Relaxed structures: CdI2

In a sheet of CdI2, every Cd atom was replaced by Mg, Mn or Hg. Each began in the structure of CdI2, and the atoms and the in-plane lattice relaxed within its symmetry.

A sheet of HgI2, unstable to distortion according to a learned potential, relaxed in PBE (GPAW):
3
Lattice="-4.3856 0 0 2.1928 -3.798 0 0 0 16.5223" pbc="T T F"
I 0 -2.532 6.52
Hg 0 0 8.261
I -2.193 -1.266 10.003

A sheet of HgI2, held on the lattice of CdI2, relaxed in PBE (GPAW):
3
Lattice="-4.3209 0 0 2.1604 -3.742 0 0 0 16.4573" pbc="T T F"
I 0 -2.495 6.458
Hg 0 0 8.229
I -2.16 -1.247 10
